Relaxed structures: Hf3RhCo2Al3

Films of Hf3RhCo2Al3 with (10-10) faces were cut to different thicknesses. Each has the bulk's composition, and bare surfaces. Indices refer to the conventional cell of the ordered crystal (P-62m). The in-plane lattice was held at the bulk's, and all atoms relaxed.

Hf3RhCo2Al3 (P-62m), relaxed in PBEsol:
{"group": "P-62m", "cell": {"a": 6.918, "c": 3.376}, "sites": [["Al", "3g", 0, 0.2642, 0.5], ["Co", "2d", "1/3", "2/3", 0.5], ["Hf", "3f", 0, 0.5891, 0], ["Rh", "1a", 0, 0, 0]]}

Hf3RhCo2Al3 (P-62m), relaxed in r2SCAN+rVV10:
{"group": "P-62m", "cell": {"a": 6.949, "c": 3.363}, "sites": [["Al", "3g", 0, 0.2638, 0.5], ["Co", "2d", "1/3", "2/3", 0.5], ["Hf", "3f", 0, 0.5888, 0], ["Rh", "1a", 0, 0, 0]]}

The (10-10) surface of Hf3RhCo2Al3 (P-62m), 5.9 Å film, relaxed in r2SCAN:
9
Lattice="3.3755 0 0 0 6.9634 0 0 0 17.9037" pbc="T T F"
Hf 0 1.883 6.664
Co 1.688 0.081 7.105
Al 1.688 4.506 7.352
Al 1.688 1.645 8.952
Rh 0 3.404 8.952
Hf 0 6.38 8.952
Al 1.688 4.506 10.551
Co 1.688 0.081 10.799
Hf 0 1.883 11.24

The (10-10) surface of Hf3RhCo2Al3 (P-62m), 5.9 Å film, relaxed in PBEsol:
9
Lattice="3.3765 0 0 0 6.9175 0 0 0 17.9037" pbc="T T F"
Hf 0 1.861 6.67
Co 1.688 0.076 7.119
Al 1.688 4.472 7.326
Al 1.688 1.65 8.952
Rh 0 3.405 8.952
Hf 0 6.34 8.952
Al 1.688 4.472 10.578
Co 1.688 0.076 10.785
Hf 0 1.861 11.234

The (10-10) surface of Hf3RhCo2Al3 (P-62m), 5.9 Å film, relaxed in r2SCAN+rVV10:
9
Lattice="3.3638 0 0 0 6.9489 0 0 0 17.9037" pbc="T T F"
Hf 0 1.881 6.661
Co 1.682 0.079 7.105
Al 1.682 4.495 7.334
Al 1.682 1.644 8.952
Rh 0 3.404 8.952
Hf 0 6.364 8.952
Al 1.682 4.495 10.57
Co 1.682 0.079 10.798
Hf 0 1.881 11.243

The (10-10) surface of Hf3RhCo2Al3 (P-62m), 11.9 Å film, relaxed in r2SCAN:
18
Lattice="3.3755 0 0 0 6.9634 0 0 0 23.837" pbc="T T F"
Hf 0 1.869 6.66
Co 1.688 0.094 7.095
Al 1.688 4.595 7.144
Rh 0 3.474 8.77
Hf 0 6.359 8.917
Al 1.688 1.662 9.039
Al 1.688 4.325 10.438
Co 1.688 6.943 10.942
Hf 0 2.014 11.437
Hf 0 5.496 12.4
Co 1.688 3.461 12.895
Al 1.688 0.843 13.399
Al 1.688 5.144 14.798
Hf 0 2.877 14.92
Rh 0 6.956 15.067
Al 1.688 1.113 16.693
Co 1.688 3.576 16.742
Hf 0 5.351 17.177

The (10-10) surface of Hf3RhCo2Al3 (P-62m), 11.9 Å film, relaxed in PBEsol:
18
Lattice="3.3765 0 0 0 6.9175 0 0 0 23.837" pbc="T T F"
Hf 0 1.849 6.691
Co 1.688 0.09 7.129
Al 1.688 4.553 7.15
Rh 0 3.46 8.793
Hf 0 6.317 8.937
Al 1.688 1.654 9.056
Al 1.688 4.305 10.455
Co 1.688 6.895 10.946
Hf 0 2.007 11.435
Hf 0 5.466 12.402
Co 1.688 3.436 12.891
Al 1.688 0.846 13.382
Al 1.688 5.113 14.781
Hf 0 2.858 14.9
Rh 0 0.001 15.044
Al 1.688 1.095 16.687
Co 1.688 3.548 16.708
Hf 0 5.308 17.146

The (10-10) surface of Hf3RhCo2Al3 (P-62m), 11.9 Å film, relaxed in r2SCAN+rVV10:
18
Lattice="3.3638 0 0 0 6.9489 0 0 0 23.837" pbc="T T F"
Hf 0 1.87 6.667
Co 1.682 0.093 7.102
Al 1.682 4.583 7.132
Rh 0 3.471 8.777
Hf 0 6.343 8.922
Al 1.682 1.658 9.043
Al 1.682 4.315 10.444
Co 1.682 6.927 10.942
Hf 0 2.01 11.437
Hf 0 5.484 12.4
Co 1.682 3.453 12.895
Al 1.682 0.841 13.393
Al 1.682 5.133 14.794
Hf 0 2.868 14.915
Rh 0 6.945 15.06
Al 1.682 1.109 16.705
Co 1.682 3.567 16.736
Hf 0 5.345 17.17

The (10-10) surface of Hf3RhCo2Al3 (P-62m), 17.8 Å film, relaxed in r2SCAN:
27
Lattice="3.3755 0 0 0 6.9634 0 0 0 29.7704" pbc="T T F"
Hf 0 1.858 6.61
Co 1.688 0.096 7.048
Al 1.688 4.6 7.113
Rh 0 3.486 8.718
Hf 0 6.371 8.878
Al 1.688 1.674 8.985
Al 1.688 4.355 10.399
Co 1.688 6.953 10.892
Hf 0 2.04 11.374
Hf 0 5.504 12.398
Co 1.688 3.468 12.873
Al 1.688 0.89 13.309
Hf 0 2.85 14.885
Al 1.688 5.11 14.885
Rh 0 6.936 14.885
Al 1.688 0.89 16.461
Co 1.688 3.468 16.897
Hf 0 5.504 17.372
Hf 0 2.04 18.396
Co 1.688 6.953 18.879
Al 1.688 4.355 19.372
Al 1.688 1.674 20.785
Hf 0 6.371 20.893
Rh 0 3.486 21.052
Co 1.688 0.096 22.723
Al 1.688 4.6 22.658
Hf 0 1.858 23.16

The (10-10) surface of Hf3RhCo2Al3 (P-62m), 17.8 Å film, relaxed in PBEsol:
27
Lattice="3.3765 0 0 0 6.9175 0 0 0 29.7704" pbc="T T F"
Hf 0 1.836 6.661
Co 1.688 0.091 7.104
Al 1.688 4.557 7.14
Rh 0 3.47 8.764
Hf 0 6.329 8.92
Al 1.688 1.665 9.024
Al 1.688 4.334 10.435
Co 1.688 6.905 10.916
Hf 0 2.032 11.395
Hf 0 5.469 12.421
Co 1.688 3.447 12.886
Al 1.688 0.888 13.313
Hf 0 2.831 14.885
Al 1.688 5.074 14.885
Rh 0 6.895 14.885
Al 1.688 0.888 16.457
Co 1.688 3.447 16.884
Hf 0 5.469 17.35
Hf 0 2.032 18.376
Co 1.688 6.905 18.854
Al 1.688 4.334 19.336
Al 1.688 1.665 20.746
Hf 0 6.329 20.85
Rh 0 3.47 21.006
Al 1.688 4.557 22.63
Co 1.688 0.091 22.666
Hf 0 1.836 23.109

The (10-10) surface of Hf3RhCo2Al3 (P-62m), 17.8 Å film, relaxed in r2SCAN+rVV10:
27
Lattice="3.3638 0 0 0 6.9489 0 0 0 29.7704" pbc="T T F"
Hf 0 1.856 6.62
Co 1.682 0.094 7.061
Al 1.682 4.589 7.108
Rh 0 3.483 8.73
Hf 0 6.356 8.89
Al 1.682 1.671 8.995
Al 1.682 4.346 10.41
Co 1.682 6.939 10.899
Hf 0 2.037 11.38
Hf 0 5.492 12.404
Co 1.682 3.46 12.877
Al 1.682 0.889 13.31
Hf 0 2.843 14.885
Al 1.682 5.097 14.885
Rh 0 6.921 14.885
Al 1.682 0.889 16.46
Co 1.682 3.46 16.894
Hf 0 5.492 17.366
Hf 0 2.037 18.391
Co 1.682 6.939 18.871
Al 1.682 4.346 19.36
Al 1.682 1.671 20.775
Hf 0 6.356 20.88
Rh 0 3.483 21.04
Co 1.682 0.094 22.709
Al 1.682 4.589 22.662
Hf 0 1.856 23.15
